Trigonal V2PdCuS4 from first principles

V2PdCuS4 was derived from V2PdAuS4 (P-3m1) by rearranging the Pd and Au atoms into a pattern of space group P312, then replacing Au by Cu.

How was it computed?
The geometry is from r2SCAN (VASP, 500 eV cutoff) under symmetry constraints. Values from PBEsol (VASP) and the machine-learned potential PET-MAD-S 1.6 follow a separate relaxation.

Computing times, on virtual CPUs of a shared Intel Xeon server
Method | k-points | One run
r2SCAN (VASP) | 6×6×2 | not given
r2SCAN (GPAW) | 6×6×2 | 7.6 min on 8 CPUs
PBEsol (VASP) | 6×6×2 | not given
PET-MAD-S 1.6 | n/a | under 1 s on 1 CPU
One run is the wall time to compute the 24-atom cell from scratch, at fixed geometry with those k-points, plus any analysis of its bands, orbitals and charges, which differs between methods.

The formation energy's elemental references include the S8 molecule. The density of states is a broadened average over interpolated bands, and can be 20% or more from the value at the Fermi level itself.

Where are the atoms?
data_V2PdCuS4
_symmetry_space_group_name_H-M 'P312'
_symmetry_Int_Tables_number 149
_cell_length_a 5.464
_cell_length_b 5.464
_cell_length_c 14.763
_cell_angle_alpha 90
_cell_angle_beta 90
_cell_angle_gamma 120
loop_
_atom_site_label
_atom_site_fract_x
_atom_site_fract_y
_atom_site_fract_z
S1 0 0 0.1536
S2 0.6667 0.3333 0.1537
S3 0.3333 0.6667 0.1506
S4 0 0 0.3479
S5 0.6667 0.3333 0.3512
S6 0.3333 0.6667 0.3514
V1 0.0021 0.3371 0.2512
Pd1 0 0 0
Pd2 0.6667 0.3333 0
Cu1 0.3333 0.6667 0
Pd3 0 0 0.5
Cu2 0.6667 0.3333 0.5
Cu3 0.3333 0.6667 0.5

What does the calculation predict?
Formation energy (eV/atom): r2SCAN gives −0.809, PBEsol gives −0.780, PET-MAD-S 1.6 gives −0.828
Volume per atom (Å³): r2SCAN gives 15.91, PBEsol gives 15.20, PET-MAD-S 1.6 gives 15.97
Density of states within 0.4 eV of E_F (states/eV per atom): r2SCAN gives 0.49, PBEsol gives 0.45

It has no band gap in r2SCAN, and the states at the Fermi level are mainly V d.

What is known of its stability?
At 0 K, PET-MAD-S 1.6 finds it unstable, with imaginary vibration at the zone centre (down to 47i cm⁻¹).